Monoclinic InLaAu2Zn2 from first principles

InLaAu2Zn2 was built from MgLaAu2Zn2 (P-3m1) by replacing Mg by In.

How was it computed?
r2SCAN: meta-GGA DFT (our DFT code), gave the structure
HSE06: hybrid DFT (our DFT code), relaxed for itself
PBEsol: plane-wave DFT (our DFT code), relaxed for itself
SevenNet-l3i5: machine-learned potential, relaxed for itself

Computing times, on virtual CPUs of a shared AMD EPYC server
Method | k-points | One run
r2SCAN (our DFT code) | 10×10×6 | 1.8 min on 1 CPU
PBEsol (our DFT code) | 10×10×6 | 69 s on 1 CPU
r2SCAN+SOC (our DFT code) | 10×10×6 | 2 min on 2 CPUs
HSE06 (our DFT code) | 8×8×5 | 76 s on 6 CPUs
HISS (our DFT code) | 8×8×5 | 70 s on 6 CPUs
SevenNet-l3i5 | n/a | under 1 s on 1 CPU
One run is the wall time to compute the 6-atom cell from scratch, at fixed geometry with those k-points, plus any analysis of its bands, orbitals and charges, which differs between methods.

To within 0.02 Å, the relaxed crystal has the higher symmetry P-3m1. In a test of crystals so near a higher symmetry, about one in twenty had stopped over 1 meV per atom short of its minimum. HSE06 tends to make a metal's bands too wide and its moments too large, so a GGA is often nearer to measurement. The density of states is a broadened average over interpolated bands, and can be 20% or more from the value at the Fermi level itself.

Where are the atoms?
Monoclinic, C2/m (No. 12), with a = 7.810 Å, b = 4.509 Å, c = 7.156 Å, β = 90.0°
In 2c (0, 0, 1/2)
Zn 4i (2/3, 0, 0.296)
La 2a (0, 0, 0)
Au 4i (0.333, 0, 0.277)

What is known of its stability?
At 0 K, PBEsol finds no imaginary vibration at the zone centre.

What does the calculation predict?
Property | r2SCAN | HSE06 | PBEsol | SevenNet-l3i5
Formation energy (eV/atom) | −0.532 | −0.517 | −0.476 | −0.516
Volume per atom (Å³) | 21.00 | 21.19 | 20.33 | 21.49
Bulk modulus (GPa) | 86 | 78 | 89 | 74
Density of states at E_F (states/eV per atom) | 0.50 | 0.42 | 0.51 | n/a
Shear modulus (GPa) | 30 | 29 | 29 | 12
Debye temperature from elasticity (K) | 207 | 203 | 203 | 135
Highest phonon at Γ (cm⁻¹) | n/a | n/a | 173 | 147

It has no band gap in r2SCAN. It has none in HSE06 or HISS either. mBEEF in the program VASP has no result, as its relaxation didn't settle in 14 steps.